Relaxed structures: Zn10SSe8Te

Biaxial strain was applied to Zn10SSe8Te in the (001) plane. Positive strain is tensile. Indices refer to the conventional cell of the ordered crystal (Cm). On the tetragonal axes of the simpler crystal in which S and Te aren't told apart, (001) is of the type {101}. The atoms and the rest of the lattice relaxed, so that the only stress is the imposed one.

Zn10SSe8Te (Cm), relaxed in PBE+D3(BJ) (SIESTA):
{"group": "Cm", "cell": {"a": 28.479, "b": 4.022, "c": 8.039, "beta": 98.11}, "sites": [["S", "2a", 0.2497, 0.5, 0.1244], ["Se", "2a", 0.0476, 0.5, 0.0219], ["Se", "2a", 0.052, 0.5, 0.528], ["Se", "2a", 0.1489, 0, 0.3124], ["Se", "2a", 0.1496, 0, 0.8365], ["Se", "2a", 0.3503, 0, 0.4173], ["Se", "2a", 0.3513, 0, 0.934], ["Se", "2a", 0.4482, 0.5, 0.7203], ["Se", "2a", 0.4524, 0.5, 0.2296], ["Te", "2a", 0.2504, 0.5, 0.6255], ["Zn", "2a", 0.0018, 0, 0.5053], ["Zn", "2a", 0.0989, 0.5, 0.2931], ["Zn", "2a", 0.1, 0.5, 0.8068], ["Zn", "2a", 0.1927, 0, 0.5956], ["Zn", "2a", 0.2052, 0, 0.1029], ["Zn", "2a", 0.3005, 0.5, 0.3779], ["Zn", "2a", 0.3011, 0.5, 0.9227], ["Zn", "2a", 0.3978, 0, 0.6977], ["Zn", "2a", 0.4033, 0, 0.2036], ["Zn", "2a", 0.4982, 0.5, 0.9943]]}

Zn10SSe8Te (Cm), -1% biaxial strain in the (001) plane, relaxed in PBEsol (VASP):
{"group": "Cm", "cell": {"a": 28.174, "b": 3.965, "c": 8.068, "beta": 98.03}, "sites": [["S", "2a", 0.2499, 0, 0.8749], ["Se", "2a", 0.0477, 0, 0.7713], ["Se", "2a", 0.0511, 0, 0.2776], ["Se", "2a", 0.1485, 0.5, 0.0667], ["Se", "2a", 0.1492, 0.5, 0.5817], ["Se", "2a", 0.3501, 0.5, 0.1654], ["Se", "2a", 0.3508, 0.5, 0.6847], ["Se", "2a", 0.4483, 0, 0.4724], ["Se", "2a", 0.4516, 0, 0.9774], ["Te", "2a", 0.2492, 0, 0.3742], ["Zn", "2a", 0.0016, 0, 0.0042], ["Zn", "2a", 0.0974, 0.5, 0.7978], ["Zn", "2a", 0.1021, 0.5, 0.3023], ["Zn", "2a", 0.1992, 0, 0.0795], ["Zn", "2a", 0.1996, 0, 0.6203], ["Zn", "2a", 0.2961, 0.5, 0.8978], ["Zn", "2a", 0.3069, 0.5, 0.4042], ["Zn", "2a", 0.4003, 0, 0.1953], ["Zn", "2a", 0.4014, 0, 0.7062], ["Zn", "2a", 0.499, 0.5, 0.4964]]}

Zn10SSe8Te (Cm), -1% biaxial strain in the (001) plane, relaxed in PBE+D3(BJ) (SIESTA):
{"group": "Cm", "cell": {"a": 28.196, "b": 3.981, "c": 8.117, "beta": 98.08}, "sites": [["S", "2a", 0.25, 0, 0.8754], ["Se", "2a", 0.0468, 0, 0.7695], ["Se", "2a", 0.0517, 0, 0.2796], ["Se", "2a", 0.1482, 0.5, 0.0653], ["Se", "2a", 0.1493, 0.5, 0.5828], ["Se", "2a", 0.3496, 0.5, 0.1622], ["Se", "2a", 0.351, 0.5, 0.6869], ["Se", "2a", 0.4474, 0, 0.4708], ["Se", "2a", 0.4521, 0, 0.9788], ["Te", "2a", 0.2492, 0, 0.3745], ["Zn", "2a", 0.0024, 0, 0.0068], ["Zn", "2a", 0.0968, 0.5, 0.7966], ["Zn", "2a", 0.103, 0.5, 0.3031], ["Zn", "2a", 0.1993, 0, 0.0786], ["Zn", "2a", 0.2, 0, 0.6227], ["Zn", "2a", 0.295, 0.5, 0.8957], ["Zn", "2a", 0.308, 0.5, 0.405], ["Zn", "2a", 0.3998, 0, 0.1935], ["Zn", "2a", 0.4019, 0, 0.7081], ["Zn", "2a", 0.4984, 0.5, 0.494]]}

Zn10SSe8Te (Cm), -2% biaxial strain in the (001) plane, relaxed in PBEsol (VASP):
{"group": "Cm", "cell": {"a": 27.889, "b": 3.925, "c": 8.134, "beta": 97.99}, "sites": [["S", "2a", 0.2502, 0.5, 0.1255], ["Se", "2a", 0.0487, 0.5, 0.0227], ["Se", "2a", 0.0522, 0.5, 0.5282], ["Se", "2a", 0.1496, 0, 0.316], ["Se", "2a", 0.1503, 0, 0.8348], ["Se", "2a", 0.3512, 0, 0.4183], ["Se", "2a", 0.3519, 0, 0.9339], ["Se", "2a", 0.4491, 0.5, 0.7227], ["Se", "2a", 0.4529, 0.5, 0.2293], ["Te", "2a", 0.2513, 0.5, 0.6264], ["Zn", "2a", 0.0007, 0, 0.5038], ["Zn", "2a", 0.0982, 0.5, 0.2933], ["Zn", "2a", 0.0994, 0.5, 0.8043], ["Zn", "2a", 0.1928, 0, 0.5954], ["Zn", "2a", 0.2035, 0, 0.102], ["Zn", "2a", 0.3, 0.5, 0.379], ["Zn", "2a", 0.3004, 0.5, 0.9206], ["Zn", "2a", 0.3973, 0, 0.697], ["Zn", "2a", 0.4024, 0, 0.2019], ["Zn", "2a", 0.498, 0.5, 0.995]]}

Zn10SSe8Te (Cm), -2% biaxial strain in the (001) plane, relaxed in PBE+D3(BJ) (SIESTA):
{"group": "Cm", "cell": {"a": 27.912, "b": 3.941, "c": 8.192, "beta": 98.04}, "sites": [["S", "2a", 0.2502, 0.5, 0.1254], ["Se", "2a", 0.0479, 0.5, 0.0211], ["Se", "2a", 0.0535, 0.5, 0.5292], ["Se", "2a", 0.1495, 0, 0.3137], ["Se", "2a", 0.1508, 0, 0.8378], ["Se", "2a", 0.3512, 0, 0.4169], ["Se", "2a", 0.3522, 0, 0.935], ["Se", "2a", 0.4485, 0.5, 0.7209], ["Se", "2a", 0.4539, 0.5, 0.2324], ["Te", "2a", 0.2514, 0.5, 0.6264], ["Zn", "2a", 0.0015, 0, 0.5068], ["Zn", "2a", 0.0977, 0.5, 0.2902], ["Zn", "2a", 0.0997, 0.5, 0.8062], ["Zn", "2a", 0.1916, 0, 0.5947], ["Zn", "2a", 0.2045, 0, 0.1033], ["Zn", "2a", 0.2997, 0.5, 0.377], ["Zn", "2a", 0.3001, 0.5, 0.9218], ["Zn", "2a", 0.3962, 0, 0.6959], ["Zn", "2a", 0.403, 0, 0.202], ["Zn", "2a", 0.4967, 0.5, 0.9934]]}

Zn10SSe8Te (Cm), -3% biaxial strain in the (001) plane, relaxed in PBEsol (VASP):
{"group": "Cm", "cell": {"a": 27.604, "b": 3.885, "c": 8.203, "beta": 97.98}, "sites": [["S", "2a", 0.2495, 0, 0.8741], ["Se", "2a", 0.0465, 0, 0.7705], ["Se", "2a", 0.0507, 0, 0.2771], ["Se", "2a", 0.1477, 0.5, 0.0655], ["Se", "2a", 0.1484, 0.5, 0.5813], ["Se", "2a", 0.3492, 0.5, 0.165], ["Se", "2a", 0.3501, 0.5, 0.6834], ["Se", "2a", 0.4474, 0, 0.4713], ["Se", "2a", 0.4509, 0, 0.977], ["Te", "2a", 0.2481, 0, 0.3733], ["Zn", "2a", 0.0025, 0, 0.0058], ["Zn", "2a", 0.0978, 0.5, 0.7983], ["Zn", "2a", 0.1032, 0.5, 0.3032], ["Zn", "2a", 0.2, 0, 0.0798], ["Zn", "2a", 0.2004, 0, 0.6215], ["Zn", "2a", 0.2968, 0.5, 0.8981], ["Zn", "2a", 0.3076, 0.5, 0.4052], ["Zn", "2a", 0.4009, 0, 0.196], ["Zn", "2a", 0.4023, 0, 0.707], ["Zn", "2a", 0.4997, 0.5, 0.4966]]}

Zn10SSe8Te (Cm), -3% biaxial strain in the (001) plane, relaxed in PBE+D3(BJ) (SIESTA):
{"group": "Cm", "cell": {"a": 27.627, "b": 3.901, "c": 8.278, "beta": 98.06}, "sites": [["S", "2a", 0.2494, 0, 0.8742], ["Se", "2a", 0.0454, 0, 0.7677], ["Se", "2a", 0.0511, 0, 0.2786], ["Se", "2a", 0.1471, 0.5, 0.0652], ["Se", "2a", 0.1483, 0.5, 0.5834], ["Se", "2a", 0.3487, 0.5, 0.1625], ["Se", "2a", 0.3501, 0.5, 0.6856], ["Se", "2a", 0.4462, 0, 0.4696], ["Se", "2a", 0.4515, 0, 0.9777], ["Te", "2a", 0.2479, 0, 0.3728], ["Zn", "2a", 0.0037, 0, 0.0075], ["Zn", "2a", 0.0972, 0.5, 0.7987], ["Zn", "2a", 0.1044, 0.5, 0.3059], ["Zn", "2a", 0.2001, 0, 0.0782], ["Zn", "2a", 0.2009, 0, 0.6228], ["Zn", "2a", 0.296, 0.5, 0.8972], ["Zn", "2a", 0.3089, 0.5, 0.4062], ["Zn", "2a", 0.4009, 0, 0.194], ["Zn", "2a", 0.403, 0, 0.7085], ["Zn", "2a", 0.4991, 0.5, 0.4936]]}

Zn10SSe8Te (Cm), -3% biaxial strain in the (001) plane, other dimensions held, relaxed in PBEsol (VASP):
{"group": "Cm", "cell": {"a": 27.604, "b": 3.885, "c": 8.003, "beta": 97.85}, "sites": [["S", "2a", 0.2499, 0, 0.8744], ["Se", "2a", 0.0468, 0, 0.7701], ["Se", "2a", 0.0513, 0, 0.2781], ["Se", "2a", 0.1481, 0.5, 0.0656], ["Se", "2a", 0.149, 0.5, 0.5821], ["Se", "2a", 0.3496, 0.5, 0.164], ["Se", "2a", 0.3506, 0.5, 0.6849], ["Se", "2a", 0.4476, 0, 0.4712], ["Se", "2a", 0.4516, 0, 0.9775], ["Te", "2a", 0.2488, 0, 0.3734], ["Zn", "2a", 0.0022, 0, 0.0064], ["Zn", "2a", 0.0972, 0.5, 0.7978], ["Zn", "2a", 0.103, 0.5, 0.3034], ["Zn", "2a", 0.1995, 0, 0.0793], ["Zn", "2a", 0.2, 0, 0.6212], ["Zn", "2a", 0.2961, 0.5, 0.8976], ["Zn", "2a", 0.3075, 0.5, 0.4051], ["Zn", "2a", 0.4004, 0, 0.195], ["Zn", "2a", 0.4019, 0, 0.7073], ["Zn", "2a", 0.499, 0.5, 0.4956]]}

Zn10SSe8Te (Cm), -3% biaxial strain in the (001) plane, other dimensions held, relaxed in PBE+D3(BJ) (SIESTA):
{"group": "Cm", "cell": {"a": 27.627, "b": 3.901, "c": 8.034, "beta": 97.87}, "sites": [["S", "2a", 0.2498, 0, 0.8754], ["Se", "2a", 0.0458, 0, 0.7671], ["Se", "2a", 0.052, 0, 0.2808], ["Se", "2a", 0.1476, 0.5, 0.0633], ["Se", "2a", 0.1492, 0.5, 0.5833], ["Se", "2a", 0.3492, 0.5, 0.16], ["Se", "2a", 0.3508, 0.5, 0.6877], ["Se", "2a", 0.4463, 0, 0.47], ["Se", "2a", 0.4526, 0, 0.9799], ["Te", "2a", 0.249, 0, 0.3737], ["Zn", "2a", 0.0035, 0, 0.009], ["Zn", "2a", 0.0963, 0.5, 0.7958], ["Zn", "2a", 0.104, 0.5, 0.3043], ["Zn", "2a", 0.1993, 0, 0.0788], ["Zn", "2a", 0.2004, 0, 0.6234], ["Zn", "2a", 0.2947, 0.5, 0.8957], ["Zn", "2a", 0.309, 0.5, 0.4058], ["Zn", "2a", 0.3999, 0, 0.1926], ["Zn", "2a", 0.4024, 0, 0.7111], ["Zn", "2a", 0.498, 0.5, 0.4924]]}
